Relaxed structures: CaB2H8

One point defect at a time was put into CaB2H8: H vacancy (site 3 of 3); Ca vacancy; H interstitial. The perfect cell has 44 atoms. Its lattice was held, and the atoms relaxed.

CaB2H8 (P42/m), relaxed in PBEsol:
{"group": "P4_2/m", "cell": {"a": 6.579, "c": 4.312}, "sites": [["B", "4j", 0.187, 0.274, 0], ["Ca", "2d", 0, 0.5, 0.5], ["H", "4j", 0.0115, 0.3362, 0], ["H", "4j", 0.0891, 0.8333, 0.5], ["H", "8k", 0.281, 0.3321, 0.2312]]}

A neutral H vacancy (site 3 of 3) in CaB2H8 (P42/m), 44-atom cell, spin-polarized, relaxed in PBEsol:
43
Lattice="-6.5786 0 -4.3119 6.5786 0 -4.3119 0 -6.5786 -4.3119" pbc="T T T"
H 1.096 -6.023 -11.816
H -2.165 -6.569 -9.683
H 3.967 -6.056 -9.682
H -0.551 -5.534 -9.699
B -1.768 -5.41 -9.695
Ca 0.011 -3.334 -9.684
H -2.147 -4.788 -8.696
H 1.884 -4.437 -8.522
H -1.857 -2.302 -8.535
H -1.108 -0.596 -7.744
H 1.093 -6.033 -7.552
B -1.24 -1.807 -7.59
B -5.315 -4.81 -7.528
B 1.254 -4.819 -7.531
H 0.107 -4.386 -7.518
H -0.088 -2.22 -7.528
H -1.864 -2.07 -6.557
H 1.879 -4.468 -6.527
H -4.679 -4.429 -6.541
H 4.724 -2.311 -6.523
H 4.425 -4.806 -6.389
H -4.402 -1.899 -6.36
H 2.159 -1.927 -6.372
H -0.632 -5.496 -5.369
B -1.797 -5.166 -5.354
Ca 0.035 -3.28 -5.376
B -4.774 -1.274 -5.364
B 1.807 -1.292 -5.375
H -5.988 -1.134 -5.356
H 0.599 -1.093 -5.379
H 2.275 -0.165 -5.372
H -4.363 -0.12 -5.372
H -2.191 -4.03 -5.183
H -4.388 -1.89 -4.369
H 2.152 -1.93 -4.377
H 1.887 -4.465 -4.223
H -1.859 -2.015 -4.18
Ca -3.286 -0.035 -3.261
H 0.119 -4.367 -3.227
H -0.086 -2.203 -3.219
Ca 3.283 -0.062 -3.17
B -1.236 -1.787 -3.14
H -1.103 -0.582 -2.95

A neutral H interstitial in CaB2H8 (P42/m), 44-atom cell, relaxed in PBEsol:
45
Lattice="-6.5786 0 -4.3119 6.5786 0 -4.3119 0 -6.5786 -4.3119" pbc="T T T"
H -0.695 -5.234 -10.32
B -1.776 -5.175 -9.729
Ca 0.065 -3.171 -9.654
H -1.829 -6.207 -9.068
H -1.87 -4.189 -8.999
H 4.072 -4.79 -8.852
H -1.793 -1.931 -8.576
H 1.762 -4.541 -8.506
H -5.364 -5.385 -8.351
B -4.86 -4.412 -7.79
H -3.615 -4.282 -7.808
H -0.059 -4.388 -7.617
B 1.083 -4.817 -7.509
H -0.13 -2.115 -7.46
H 0.932 -6.028 -7.401
B -1.323 -1.825 -7.446
H -1.334 -0.663 -7.056
H 3.901 -2.235 -6.932
H -1.974 -2.553 -6.695
H -4.802 -4.919 -6.553
H -2.014 -4.927 -6.46
H 1.669 -4.351 -6.526
H -4.547 -1.879 -6.419
H 1.674 -1.876 -6.409
H 3.882 -5.045 -6.218
H 1.881 -0.076 -5.526
B -1.883 -5.461 -5.36
Ca -0.155 -3.351 -5.396
B -4.696 -1.26 -5.363
H -4.019 -0.238 -5.377
H 4.328 -0.052 -5.39
B 1.772 -1.307 -5.326
H -5.865 -0.917 -5.226
H -0.7 -5.544 -5.052
H 2.751 -1.767 -4.75
H 1.963 -3.694 -4.6
H 0.764 -1.379 -4.63
H -4.34 -2.007 -4.448
H -1.639 -1.74 -4.282
Ca 3.132 -0.013 -3.349
H -1.196 -3.36 -3.161
H 0.937 -3.5 -3.143
B -1.567 -2.189 -3.138
Ca -3.386 -0.082 -3.137
H -0.802 -1.47 -2.495
